Relaxed structures: FeB

In FeB, the spins of the Fe atoms were started parallel, alternating in sign from one plane of Fe to the next, or absent. The atoms, the lattice and the sizes of the moments relaxed in each state.

FeB (Pnma), spins ferromagnetic, relaxed in PBEsol (GPAW):
{"group": "Pnma", "cell": {"a": 5.354, "b": 2.94, "c": 3.969}, "sites": [["B", "4c", 0.0348, 0.25, 0.8799], ["Fe", "4c", 0.1779, 0.25, 0.3794]]}

FeB (Pnma), spins alternating (010) planes, relaxed in PBEsol (GPAW):
{"group": "Pnma", "cell": {"a": 5.336, "b": 2.948, "c": 3.965}, "sites": [["B", "4c", 0.0371, 0.75, 0.6211], ["Fe", "4c", 0.1789, 0.75, 0.124]]}

FeB (Pnma), no spin, relaxed in PBEsol (GPAW):
{"group": "Pnma", "cell": {"a": 5.149, "b": 3.092, "c": 3.872}, "sites": [["B", "4c", 0.0392, 0.25, 0.8777], ["Fe", "4c", 0.1824, 0.25, 0.3789]]}
